Relaxed structures: SiTe2

The amount of Au in SiTe2 was varied, by putting it in place of one Si atom in cells of 54, 27 and 12 atoms. In each cell the atoms and the lattice relaxed.

SiTe2 (P-3m1), relaxed in rVV10 (our DFT code):
{"group": "P-3m1", "cell": {"a": 3.84, "c": 6.732}, "sites": [["Si", "1a", 0, 0, 0], ["Te", "2d", "1/3", "2/3", 0.7534]]}

Au substituting for Si in SiTe2 (P-3m1), 5.56% Au, relaxed in rVV10 (our DFT code):
{"group": "R-3m", "cell": {"a": 11.545, "c": 40.223}, "sites": [["Au", "3a", 0, 0, 0], ["Si", "3b", 0, 0, 0.5], ["Si", "6c", 0, 0, 0.1652], ["Si", "6c", 0, 0, 0.336], ["Si", "18f", 0, 0.3346, 0], ["Si", "18g", 0, 0.334, 0.5], ["Te", "18h", 0.1046, 0.5523, 0.7079], ["Te", "18h", 0.1076, 0.5538, 0.0419], ["Te", "18h", 0.1091, 0.5546, 0.5418], ["Te", "18h", 0.1093, 0.2187, 0.707], ["Te", "18h", 0.1101, 0.2201, 0.2072], ["Te", "18h", 0.1111, 0.5556, 0.2076]]}

Au substituting for Si in SiTe2 (P-3m1), 5.56% Au, relaxed in BEEF-vdW (VASP):
{"group": "R-3m", "cell": {"a": 11.471, "c": 41.859}, "sites": [["Au", "3a", 0, 0, 0], ["Si", "3b", 0, 0, 0.5], ["Si", "6c", 0, 0, 0.1662], ["Si", "6c", 0, 0, 0.335], ["Si", "18f", 0, 0.3348, 0], ["Si", "18g", 0, 0.3336, 0.5], ["Te", "18h", 0.1028, 0.5514, 0.7059], ["Te", "18h", 0.1093, 0.5546, 0.0395], ["Te", "18h", 0.1098, 0.2196, 0.705], ["Te", "18h", 0.1104, 0.5552, 0.5391], ["Te", "18h", 0.1107, 0.2214, 0.2053], ["Te", "18h", 0.1111, 0.5555, 0.2055]]}

Au substituting for Si in SiTe2 (P-3m1), 5.56% Au, relaxed in r2SCAN+rVV10 (VASP):
{"group": "R-3m", "cell": {"a": 11.383, "c": 40.525}, "sites": [["Au", "3a", 0, 0, 0], ["Si", "3b", 0, 0, 0.5], ["Si", "6c", 0, 0, 0.1663], ["Si", "6c", 0, 0, 0.3346], ["Si", "18f", 0, 0.3347, 0], ["Si", "18g", 0, 0.3337, 0.5], ["Te", "18h", 0.1048, 0.5524, 0.7064], ["Te", "18h", 0.11, 0.22, 0.7059], ["Te", "18h", 0.1101, 0.5551, 0.0402], ["Te", "18h", 0.1106, 0.5553, 0.5399], ["Te", "18h", 0.1108, 0.2215, 0.2062], ["Te", "18h", 0.1108, 0.5554, 0.2063]]}

Au substituting for Si in SiTe2 (P-3m1), 11.1% Au, relaxed in rVV10 (our DFT code):
{"group": "R-3m", "cell": {"a": 11.59, "c": 19.887}, "sites": [["Au", "3a", 0, 0, 0], ["Si", "6c", 0, 0, 0.328], ["Si", "18f", 0, 0.3353, 0], ["Te", "18h", 0.105, 0.5525, 0.584], ["Te", "18h", 0.1078, 0.5539, 0.9148], ["Te", "18h", 0.1092, 0.2185, 0.5856]]}

Au substituting for Si in SiTe2 (P-3m1), 11.1% Au, relaxed in BEEF-vdW (VASP):
{"group": "R-3m", "cell": {"a": 11.497, "c": 20.784}, "sites": [["Au", "3a", 0, 0, 0], ["Si", "6c", 0, 0, 0.3301], ["Si", "18f", 0, 0.3352, 0], ["Te", "18h", 0.1028, 0.5514, 0.5881], ["Te", "18h", 0.1094, 0.5547, 0.9205], ["Te", "18h", 0.1098, 0.2196, 0.5896]]}

Au substituting for Si in SiTe2 (P-3m1), 11.1% Au, relaxed in r2SCAN+rVV10 (VASP):
{"group": "R-3m", "cell": {"a": 11.409, "c": 20.121}, "sites": [["Au", "3a", 0, 0, 0], ["Si", "6c", 0, 0, 0.331], ["Si", "18f", 0, 0.3352, 0], ["Te", "18h", 0.1047, 0.5524, 0.5871], ["Te", "18h", 0.11, 0.22, 0.5879], ["Te", "18h", 0.1103, 0.5551, 0.9189]]}

Au substituting for Si in SiTe2 (P-3m1), 25% Au, relaxed in rVV10 (our DFT code):
{"group": "P-3m1", "cell": {"a": 8.023, "c": 5.962}, "sites": [["Au", "1a", 0, 0, 0], ["Si", "3e", 0, 0.5, 0], ["Te", "2d", "1/3", "2/3", 0.2739], ["Te", "6i", 0.1685, 0.3371, 0.7319]]}
